Relaxed structures: InGa5N6

In InGa5N6, every In atom was replaced by Al, Sc or Y. Each began in the structure of InGa5N6, and the atoms and the lattice relaxed within its symmetry.

AlGa5N6 (P3m1), relaxed in LDA (ABINIT):
{"group": "P3m1", "cell": {"a": 3.139, "c": 15.322}, "sites": [["Al", "1a", 0, 0, 0.8326], ["Ga", "1a", 0, 0, 0.1652], ["Ga", "1a", 0, 0, 0.5009], ["Ga", "1c", "2/3", "1/3", 0.333], ["Ga", "1c", "2/3", "1/3", 0.6689], ["Ga", "1c", "2/3", "1/3", 0.9974], ["N", "1a", 0, 0, 0.2914], ["N", "1a", 0, 0, 0.6271], ["N", "1a", 0, 0, 0.9551], ["N", "1c", "2/3", "1/3", 0.1236], ["N", "1c", "2/3", "1/3", 0.4593], ["N", "1c", "2/3", "1/3", 0.7955]]}
